Crystal record: V2W5 (C2/m)

The starting structure is a calculated one from the Alexandria database (agm005531823).

VASP relaxed the cell in r2SCAN, with PBE PAW potentials (V_sv, W_sv), a 500 eV cutoff, Gaussian smearing of 0.1 eV. A copy was also relaxed with the machine-learned potential MACE-MPA-0.

Computing times, on virtual CPUs of a shared AMD EPYC server
Method | k-points | One run
r2SCAN (VASP) | 12×12×5 | not given
r2SCAN (GPAW) | 12×12×5 | 13 min on 8 CPUs
mBEEF (VASP) | 12×12×5 | not given
MACE-MPA-0 | n/a | under 1 s on 1 CPU
PBEsol+DMFT (w2dynamics) | 12×12×6 | not given
One run is the wall time to compute the 7-atom cell from scratch, at fixed geometry with those k-points, plus any analysis of its bands, orbitals and charges, which differs between methods. DMFT's k-points and times are for primitive cells, which can have fewer atoms, and one run covers its bands and all the iterations of its loop.

The density of states is a broadened average over interpolated bands, and can be 20% or more from the value at the Fermi level itself.

Monoclinic, C2/m (No. 12), with a = 9.858 Å, b = 3.118 Å, c = 6.968 Å, β = 98.1°
V 4i (0.429, 0, 0.286)
W 2a (0, 0, 0), 4i (0.141, 0, 0.431), 4i (0.715, 0, 0.144)

Property | r2SCAN | MACE-MPA-0
Formation energy (eV/atom) | −0.094 | −0.091
Volume per atom (Å³) | 15.15 | 15.41
Bulk modulus (GPa) | n/a | 322
Density of states at E_F (states/eV per atom) | 0.42 | n/a

It has no band gap in r2SCAN, and the states at the Fermi level are mainly W d and V d. Dynamical mean-field theory (PBEsol+DMFT in w2dynamics; U = 4.9 eV and J = 0.64 eV on V d) describes the paramagnet at 600 K. Such results depend on U and J. The paramagnet is a Fermi liquid. It has a mass enhancement of 1.1 and no large unscreened d moment.

At 0 K, MACE-MPA-0 finds no imaginary vibration in a supercell of 56 atoms.